Relaxed structures: SiO2

A uniaxial stress strained SiO2 along [010]. Positive strain is tensile. The atoms and the rest of the lattice relaxed, so that the only stress is the imposed one.

SiO2 (Cc), relaxed in rev-vdW-DF2 (CP2K):
{"group": "Cc", "cell": {"a": 5.045, "b": 8.445, "c": 8.178, "beta": 92.99}, "sites": [["O", "4a", 0.1167, 0.3276, 0.5249], ["O", "4a", 0.147, 0.4237, 0.8339], ["O", "4a", 0.2696, 0.2848, 0.2247], ["O", "4a", 0.2727, 0.1305, 0.7646], ["Si", "4a", 0.0736, 0.2755, 0.7116], ["Si", "4a", 0.0776, 0.388, 0.338]]}

SiO2 (Cc), -1.2% uniaxial strain along [010], relaxed in r2SCAN (VASP):
{"group": "Cc", "cell": {"a": 5.086, "b": 8.506, "c": 8.238, "beta": 92.46}, "sites": [["O", "4a", 0.1048, 0.3291, 0.5247], ["O", "4a", 0.1388, 0.4331, 0.8263], ["O", "4a", 0.28, 0.2808, 0.2342], ["O", "4a", 0.282, 0.1462, 0.7632], ["Si", "4a", 0.0745, 0.2825, 0.7116], ["Si", "4a", 0.0771, 0.3813, 0.3378]]}

SiO2 (Cc), -1.2% uniaxial strain along [010], relaxed in PBEsol (VASP):
{"group": "Cc", "cell": {"a": 5.089, "b": 8.628, "c": 8.366, "beta": 91.97}, "sites": [["O", "4a", 0.1092, 0.3281, 0.5245], ["O", "4a", 0.1409, 0.4457, 0.8176], ["O", "4a", 0.2769, 0.2667, 0.2367], ["O", "4a", 0.2787, 0.1576, 0.7696], ["Si", "4a", 0.0747, 0.2923, 0.7117], ["Si", "4a", 0.0768, 0.3715, 0.3376]]}

SiO2 (Cc), -1.2% uniaxial strain along [010], relaxed in rev-vdW-DF2 (CP2K):
{"group": "Cc", "cell": {"a": 5.04, "b": 8.344, "c": 8.145, "beta": 93.39}, "sites": [["O", "4a", 0.1152, 0.3275, 0.525], ["O", "4a", 0.1511, 0.418, 0.8377], ["O", "4a", 0.268, 0.2881, 0.2234], ["O", "4a", 0.2719, 0.1229, 0.7621], ["Si", "4a", 0.0733, 0.271, 0.7113], ["Si", "4a", 0.0776, 0.3918, 0.3383]]}

SiO2 (Cc), -2.4% uniaxial strain along [010], relaxed in r2SCAN (VASP):
{"group": "Cc", "cell": {"a": 5.091, "b": 8.402, "c": 8.21, "beta": 92.85}, "sites": [["O", "4a", 0.1018, 0.3287, 0.5247], ["O", "4a", 0.1425, 0.4274, 0.8301], ["O", "4a", 0.2795, 0.2848, 0.2335], ["O", "4a", 0.2822, 0.1389, 0.76], ["Si", "4a", 0.0742, 0.2779, 0.7113], ["Si", "4a", 0.077, 0.385, 0.3381]]}

SiO2 (Cc), -2.4% uniaxial strain along [010], relaxed in PBEsol (VASP):
{"group": "Cc", "cell": {"a": 5.103, "b": 8.523, "c": 8.323, "beta": 92.43}, "sites": [["O", "4a", 0.1038, 0.3285, 0.5246], ["O", "4a", 0.1434, 0.4369, 0.8239], ["O", "4a", 0.2782, 0.2746, 0.2358], ["O", "4a", 0.2805, 0.1481, 0.764], ["Si", "4a", 0.0745, 0.2856, 0.7115], ["Si", "4a", 0.0768, 0.3778, 0.3379]]}

SiO2 (Cc), -2.4% uniaxial strain along [010], relaxed in rev-vdW-DF2 (CP2K):
{"group": "Cc", "cell": {"a": 5.045, "b": 8.243, "c": 8.148, "beta": 93.59}, "sites": [["O", "4a", 0.1149, 0.326, 0.5248], ["O", "4a", 0.1541, 0.4159, 0.8389], ["O", "4a", 0.2666, 0.2883, 0.2228], ["O", "4a", 0.2714, 0.119, 0.7616], ["Si", "4a", 0.0728, 0.2689, 0.711], ["Si", "4a", 0.0773, 0.3924, 0.3386]]}

SiO2 (Cc), -3.6% uniaxial strain along [010], relaxed in r2SCAN (VASP):
{"group": "Cc", "cell": {"a": 5.099, "b": 8.299, "c": 8.175, "beta": 93.2}, "sites": [["O", "4a", 0.0995, 0.3283, 0.5247], ["O", "4a", 0.1449, 0.4213, 0.834], ["O", "4a", 0.2793, 0.2895, 0.2324], ["O", "4a", 0.2825, 0.1317, 0.7571], ["Si", "4a", 0.074, 0.273, 0.7111], ["Si", "4a", 0.077, 0.389, 0.3384]]}

SiO2 (Cc), -3.6% uniaxial strain along [010], relaxed in PBEsol (VASP):
{"group": "Cc", "cell": {"a": 5.107, "b": 8.419, "c": 8.295, "beta": 92.81}, "sites": [["O", "4a", 0.1012, 0.3281, 0.5246], ["O", "4a", 0.1471, 0.4311, 0.8279], ["O", "4a", 0.2775, 0.2786, 0.2348], ["O", "4a", 0.2805, 0.1406, 0.7609], ["Si", "4a", 0.0743, 0.2809, 0.7113], ["Si", "4a", 0.0767, 0.3816, 0.3382]]}

SiO2 (Cc), -3.6% uniaxial strain along [010], relaxed in rev-vdW-DF2 (CP2K):
{"group": "Cc", "cell": {"a": 5.056, "b": 8.142, "c": 8.161, "beta": 93.91}, "sites": [["O", "4a", 0.1102, 0.3252, 0.5247], ["O", "4a", 0.1586, 0.4135, 0.8397], ["O", "4a", 0.2664, 0.2884, 0.2239], ["O", "4a", 0.2722, 0.1148, 0.7598], ["Si", "4a", 0.0727, 0.2666, 0.7106], ["Si", "4a", 0.0772, 0.3932, 0.339]]}

SiO2 (Cc), -3.6% uniaxial strain along [010], other dimensions held, relaxed in r2SCAN (VASP):
{"group": "Cc", "cell": {"a": 5.077, "b": 8.299, "c": 8.271, "beta": 92.04}, "sites": [["O", "4a", 0.1024, 0.3275, 0.5244], ["O", "4a", 0.1467, 0.4275, 0.8292], ["O", "4a", 0.2768, 0.2811, 0.2333], ["O", "4a", 0.2807, 0.1368, 0.7612], ["Si", "4a", 0.0748, 0.2779, 0.7106], ["Si", "4a", 0.0757, 0.3836, 0.339]]}

SiO2 (Cc), -3.6% uniaxial strain along [010], other dimensions held, relaxed in PBEsol (VASP):
{"group": "Cc", "cell": {"a": 5.085, "b": 8.419, "c": 8.385, "beta": 91.53}, "sites": [["O", "4a", 0.1056, 0.3266, 0.5242], ["O", "4a", 0.1492, 0.4388, 0.8219], ["O", "4a", 0.2742, 0.2684, 0.2357], ["O", "4a", 0.2778, 0.1469, 0.7664], ["Si", "4a", 0.0751, 0.2866, 0.7109], ["Si", "4a", 0.0753, 0.375, 0.3386]]}

SiO2 (Cc), -3.6% uniaxial strain along [010], other dimensions held, relaxed in rev-vdW-DF2 (CP2K):
{"group": "Cc", "cell": {"a": 5.03, "b": 8.142, "c": 8.199, "beta": 92.99}, "sites": [["O", "4a", 0.1148, 0.3249, 0.5245], ["O", "4a", 0.1572, 0.4148, 0.8387], ["O", "4a", 0.2649, 0.2868, 0.2225], ["O", "4a", 0.2708, 0.1163, 0.7621], ["Si", "4a", 0.0732, 0.2681, 0.7103], ["Si", "4a", 0.0763, 0.3919, 0.3395]]}
